Relaxed structures: NbPF

A uniaxial stress strained NbPF along [010]. Positive strain is tensile. Indices refer to the conventional cell of the ordered crystal (Cmmm). The atoms and the rest of the lattice relaxed, so that the only stress is the imposed one.

NbPF (Cmmm), unstable to distortion according to a learned potential, relaxed in PBEsol (Quantum ESPRESSO):
{"group": "Cmmm", "cell": {"a": 7.687, "b": 9.213, "c": 2.699}, "sites": [["F", "4h", 0.2187, 0, 0.5], ["Nb", "2a", 0, 0, 0], ["Nb", "2c", 0, 0.5, 0.5], ["P", "4i", 0, 0.271, 0]]}

NbPF (Cmmm), -1.2% uniaxial strain along [010], relaxed in PBEsol (Quantum ESPRESSO):
{"group": "Cmmm", "cell": {"a": 7.684, "b": 9.102, "c": 2.716}, "sites": [["F", "4h", 0.2185, 0, 0.5], ["Nb", "2a", 0, 0, 0], ["Nb", "2c", 0, 0.5, 0.5], ["P", "4i", 0, 0.2713, 0]]}

NbPF (Cmmm), -2.4% uniaxial strain along [010], relaxed in PBEsol (Quantum ESPRESSO):
{"group": "Cmmm", "cell": {"a": 7.682, "b": 8.992, "c": 2.731}, "sites": [["F", "4h", 0.2183, 0, 0.5], ["Nb", "2a", 0, 0, 0], ["Nb", "2c", 0, 0.5, 0.5], ["P", "4i", 0, 0.2715, 0]]}

NbPF (Cmmm), -3.6% uniaxial strain along [010], relaxed in PBEsol (Quantum ESPRESSO):
{"group": "Cmmm", "cell": {"a": 7.681, "b": 8.881, "c": 2.747}, "sites": [["F", "4h", 0.2181, 0, 0.5], ["Nb", "2a", 0, 0, 0], ["Nb", "2c", 0, 0.5, 0.5], ["P", "4i", 0, 0.2717, 0]]}

NbPF (Cmmm), -3.6% uniaxial strain along [010], other dimensions held, relaxed in PBEsol (Quantum ESPRESSO):
{"group": "Cmmm", "cell": {"a": 7.687, "b": 8.881, "c": 2.699}, "sites": [["F", "4h", 0.2189, 0, 0.5], ["Nb", "2a", 0, 0, 0], ["Nb", "2c", 0, 0.5, 0.5], ["P", "4i", 0, 0.2708, 0]]}
